Relaxed structures: InGeSbTe4

Hydrostatic pressure was applied to InGeSbTe4. The atoms and the lattice relaxed at each pressure.

InGeSbTe4 (I-4m2), at 2 GPa, relaxed in PBEsol:
{"group": "I-4m2", "cell": {"a": 5.912, "c": 11.574}, "sites": [["Ge", "2a", 0, 0, 0], ["In", "2b", 0, 0, 0.5], ["Sb", "2d", 0, 0.5, 0.75], ["Te", "4e", 0, 0, 0.2465], ["Te", "4f", 0, 0.5, 0.0103]]}

InGeSbTe4 (I-4m2), at 4 GPa, relaxed in PBEsol:
{"group": "I-4m2", "cell": {"a": 5.851, "c": 11.425}, "sites": [["Ge", "2a", 0, 0, 0], ["In", "2b", 0, 0, 0.5], ["Sb", "2d", 0, 0.5, 0.75], ["Te", "4e", 0, 0, 0.2462], ["Te", "4f", 0, 0.5, 0.0135]]}

InGeSbTe4 (I-4m2), at 6 GPa, relaxed in PBEsol:
{"group": "I-4m2", "cell": {"a": 5.798, "c": 11.297}, "sites": [["Ge", "2a", 0, 0, 0], ["In", "2b", 0, 0, 0.5], ["Sb", "2d", 0, 0.5, 0.75], ["Te", "4e", 0, 0, 0.2459], ["Te", "4f", 0, 0.5, 0.0164]]}

InGeSbTe4 (I-4m2), at 8 GPa, relaxed in PBEsol:
{"group": "I-4m2", "cell": {"a": 5.751, "c": 11.185}, "sites": [["Ge", "2a", 0, 0, 0], ["In", "2b", 0, 0, 0.5], ["Sb", "2d", 0, 0.5, 0.75], ["Te", "4e", 0, 0, 0.2456], ["Te", "4f", 0, 0.5, 0.0189]]}
